Relaxed structures: MgSO4

The amount of N in MgSO4 was varied, by putting it in place of one O atom (site 2 of 3) in cells of 48 and 24 atoms. In each cell the atoms and the lattice relaxed.

N substituting for O (site 2 of 3) in MgSO4 (Pnma), 3.12% N, spin-polarized, relaxed in PBEsol (VASP):
48
Lattice="-0.0105 6.6899 4.7672 -0.0105 -6.6899 4.7672 8.6257 0 -0.019" pbc="T T T"
Mg 8.62 -0.005 0.015
O 3.238 0.439 0.752
O 5.359 -1.672 1.292
O 7.544 0.441 1.611
O 5.576 1.668 2.196
S 7.08 1.672 2.257
Mg 4.311 -0.005 2.362
Mg 4.309 3.323 2.39
S 1.542 -1.672 2.507
O 3.046 -1.672 2.563
O 1.082 -2.895 3.171
O 1.082 -0.45 3.171
O 0.998 3.804 3.174
O 3.229 1.675 3.441
O 7.554 -5.029 3.674
O 7.554 1.684 3.674
O 5.398 -2.894 3.959
O 5.398 -0.451 3.959
O 5.406 3.791 3.982
S 5.855 -1.672 4.628
O 7.365 -1.672 4.561
O 7.353 5.017 4.616
Mg 8.594 -3.371 4.72
Mg 8.594 0.026 4.72
S 5.849 5.017 4.65
Mg 8.61 3.35 4.782
O 1.261 -5.02 4.939
S 2.767 -5.023 4.862
O 1.261 1.675 4.939
S 2.767 1.678 4.862
O 3.246 -3.808 5.522
O 3.246 0.463 5.522
O 3.227 2.906 5.519
O 1.044 -1.672 5.847
O 1.054 5.017 5.859
O 5.389 -1.672 6.041
O 7.533 -3.808 6.342
O 7.533 0.463 6.342
O 7.533 2.904 6.378
O 5.566 1.677 6.963
S 7.07 1.673 7.024
Mg 4.3 3.35 7.13
Mg 4.298 0.022 7.157
S 1.486 -1.672 7.275
N 3.047 -1.672 7.313
O 0.987 -0.459 7.941
O 3.218 1.67 8.208
O 5.395 -0.446 8.75

N substituting for O (site 2 of 3) in MgSO4 (Pnma), 6.25% N, spin-polarized, relaxed in PBEsol (VASP):
24
Lattice="0.0223 0 -4.7804 0 -6.7126 0 -8.6463 0 0.0404" pbc="T T T"
Mg -0.005 -6.691 -4.776
Mg -0.005 -3.378 -4.776
S -5.834 -5.034 -4.663
O -7.342 -5.034 -4.573
O -5.357 -6.256 -4.008
O -5.357 -3.813 -4.008
O -7.569 -1.678 -3.642
O -3.232 -1.678 -3.48
O -1.069 -6.254 -3.161
O -1.069 -3.815 -3.161
O -3.036 -5.034 -2.547
S -1.533 -5.034 -2.494
Mg -4.308 -6.696 -2.365
Mg -4.308 -3.373 -2.365
S -7.123 -1.678 -2.213
N -5.562 -1.678 -2.189
O -7.621 -2.892 -1.547
O -7.621 -0.464 -1.547
O -5.405 -5.034 -1.308
O -1.056 -5.034 -1.077
O -3.198 -2.904 -0.779
O -3.198 -0.452 -0.779
S -2.76 -1.678 -0.105
O -1.25 -1.678 -0.14
